Relaxed structures: SiGe

The crystal structure of SiGe was changed from Imm2 to zinc blende, NiAs type or wurtzite. The composition was held, and the atoms and the lattice relaxed within each structure's symmetry.

SiGe (Imm2), relaxed in PBE (our DFT code):
{"group": "Imm2", "cell": {"a": 3.965, "b": 11.876, "c": 5.598}, "sites": [["Ge", "2a", 0, 0, 0.4917], ["Ge", "4d", 0, 0.1691, 0.7544], ["Si", "2b", 0, 0.5, 0.7421], ["Si", "4d", 0, 0.3356, 0.5037]]}

SiGe (Imm2), relaxed in r2SCAN+rVV10 (our DFT code):
{"group": "Imm2", "cell": {"a": 3.918, "b": 11.735, "c": 5.531}, "sites": [["Ge", "2a", 0, 0, 0.507], ["Ge", "4d", 0, 0.1687, 0.2463], ["Si", "2b", 0, 0.5, 0.2565], ["Si", "4d", 0, 0.3352, 0.497]]}

SiGe (Imm2), relaxed in LDA (CP2K):
{"group": "Imm2", "cell": {"a": 3.882, "b": 11.627, "c": 5.479}, "sites": [["Ge", "2a", 0, 0, 0.4936], ["Ge", "4d", 0, 0.1685, 0.7534], ["Si", "2b", 0, 0.5, 0.7439], ["Si", "4d", 0, 0.3351, 0.5028]]}
